Relaxed structures: Tl3NbSe4

In Tl3NbSe4, one Nb atom in 4 was replaced by Ti, Mo or Ta. All runs used one cell of 32 atoms, in which the atoms and the lattice relaxed.

Ti substituting for Nb in Tl3NbSe4 (I-43m), 1 in 4, relaxed in PBE (VASP):
{"group": "F-43m", "cell": {"a": 15.976}, "sites": [["Nb", "4b", 0, 0, 0.5], ["Nb", "4c", 0.25, 0.25, 0.25], ["Nb", "4d", 0.25, 0.25, 0.75], ["Se", "16e", 0.0872, 0.0872, 0.0872], ["Se", "16e", 0.0875, 0.0875, 0.5875], ["Se", "16e", 0.1626, 0.1626, 0.8374], ["Se", "16e", 0.1626, 0.1626, 0.3374], ["Ti", "4a", 0, 0, 0], ["Tl", "24f", 0, 0, 0.2442], ["Tl", "24g", 0.0012, 0.25, 0.25]]}

Mo substituting for Nb in Tl3NbSe4 (I-43m), 1 in 4, spin-polarized, relaxed in PBE (VASP):
{"group": "F-43m", "cell": {"a": 16.056}, "sites": [["Mo", "4a", 0, 0, 0], ["Nb", "4b", 0, 0, 0.5], ["Nb", "4c", 0.25, 0.25, 0.25], ["Nb", "4d", 0.25, 0.25, 0.75], ["Se", "16e", 0.0854, 0.0854, 0.0854], ["Se", "16e", 0.087, 0.087, 0.587], ["Se", "16e", 0.163, 0.163, 0.837], ["Se", "16e", 0.163, 0.163, 0.337], ["Tl", "24f", 0, 0, 0.2499], ["Tl", "24g", 0.0004, 0.25, 0.75]]}

Ta substituting for Nb in Tl3NbSe4 (I-43m), 1 in 4, relaxed in PBE (VASP):
{"group": "F-43m", "cell": {"a": 16.095}, "sites": [["Nb", "4b", 0, 0, 0.5], ["Nb", "4c", 0.25, 0.25, 0.25], ["Nb", "4d", 0.25, 0.25, 0.75], ["Se", "16e", 0.0867, 0.0867, 0.0867], ["Se", "16e", 0.0868, 0.0868, 0.5868], ["Se", "16e", 0.1632, 0.1632, 0.3368], ["Se", "16e", 0.1632, 0.1632, 0.8368], ["Ta", "4a", 0, 0, 0], ["Tl", "24f", 0, 0, 0.2504], ["Tl", "24g", 0.0001, 0.25, 0.75]]}
